Relaxed structures: In4NAs2Sb

In In4NAs2Sb, every In atom was replaced by Al or Ga. Each began in the structure of In4NAs2Sb, and the atoms and the lattice relaxed within its symmetry.

In4NAs2Sb (R3m), relaxed in r2SCAN (VASP):
{"group": "R3m", "cell": {"a": 4.192, "c": 41.907}, "sites": [["As", "3a", 0, 0, 0.5078], ["As", "3a", 0, 0, 0.9915], ["In", "3a", 0, 0, 0.1982], ["In", "3a", 0, 0, 0.446], ["In", "3a", 0, 0, 0.6806], ["In", "3a", 0, 0, 0.9279], ["N", "3a", 0, 0, 0.2497], ["Sb", "3a", 0, 0, 0.7483]]}

In4NAs2Sb (R3m), relaxed in PBEsol (VASP):
{"group": "R3m", "cell": {"a": 4.167, "c": 41.854}, "sites": [["As", "3a", 0, 0, 0.5078], ["As", "3a", 0, 0, 0.9913], ["In", "3a", 0, 0, 0.1985], ["In", "3a", 0, 0, 0.4461], ["In", "3a", 0, 0, 0.6807], ["In", "3a", 0, 0, 0.9277], ["N", "3a", 0, 0, 0.2499], ["Sb", "3a", 0, 0, 0.7481]]}

Al4NAs2Sb (R3m), unstable to distortion according to a learned potential, relaxed in r2SCAN (VASP):
{"group": "R3m", "cell": {"a": 3.881, "c": 38.654}, "sites": [["Al", "3a", 0, 0, 0.2002], ["Al", "3a", 0, 0, 0.4467], ["Al", "3a", 0, 0, 0.6795], ["Al", "3a", 0, 0, 0.9271], ["As", "3a", 0, 0, 0.5093], ["As", "3a", 0, 0, 0.9904], ["N", "3a", 0, 0, 0.2486], ["Sb", "3a", 0, 0, 0.7483]]}

Al4NAs2Sb (R3m), unstable to distortion according to a learned potential, relaxed in PBEsol (VASP):
{"group": "R3m", "cell": {"a": 3.863, "c": 38.843}, "sites": [["Al", "3a", 0, 0, 0.0734], ["Al", "3a", 0, 0, 0.3207], ["Al", "3a", 0, 0, 0.5528], ["Al", "3a", 0, 0, 0.7993], ["As", "3a", 0, 0, 0.0101], ["As", "3a", 0, 0, 0.4906], ["N", "3a", 0, 0, 0.751], ["Sb", "3a", 0, 0, 0.2522]]}

Ga4NAs2Sb (R3m), unstable to distortion according to a learned potential, relaxed in PBEsol (VASP):
{"group": "R3m", "cell": {"a": 3.891, "c": 38.66}, "sites": [["As", "3a", 0, 0, 0.5085], ["As", "3a", 0, 0, 0.9913], ["Ga", "3a", 0, 0, 0.1989], ["Ga", "3a", 0, 0, 0.4464], ["Ga", "3a", 0, 0, 0.6801], ["Ga", "3a", 0, 0, 0.9273], ["N", "3a", 0, 0, 0.2489], ["Sb", "3a", 0, 0, 0.7486]]}

Ga4NAs2Sb (R3m), held on the lattice of In4NAs2Sb, relaxed in r2SCAN (VASP):
{"group": "R3m", "cell": {"a": 4.192, "c": 41.908}, "sites": [["As", "3a", 0, 0, 0.0077], ["As", "3a", 0, 0, 0.4915], ["Ga", "3a", 0, 0, 0.0733], ["Ga", "3a", 0, 0, 0.3199], ["Ga", "3a", 0, 0, 0.5528], ["Ga", "3a", 0, 0, 0.8018], ["N", "3a", 0, 0, 0.7546], ["Sb", "3a", 0, 0, 0.2484]]}

Ga4NAs2Sb (R3m), held on the lattice of In4NAs2Sb, relaxed in PBEsol (VASP):
{"group": "R3m", "cell": {"a": 4.167, "c": 41.854}, "sites": [["As", "3a", 0, 0, 0.5086], ["As", "3a", 0, 0, 0.9922], ["Ga", "3a", 0, 0, 0.1985], ["Ga", "3a", 0, 0, 0.4473], ["Ga", "3a", 0, 0, 0.6802], ["Ga", "3a", 0, 0, 0.9264], ["N", "3a", 0, 0, 0.2456], ["Sb", "3a", 0, 0, 0.7513]]}
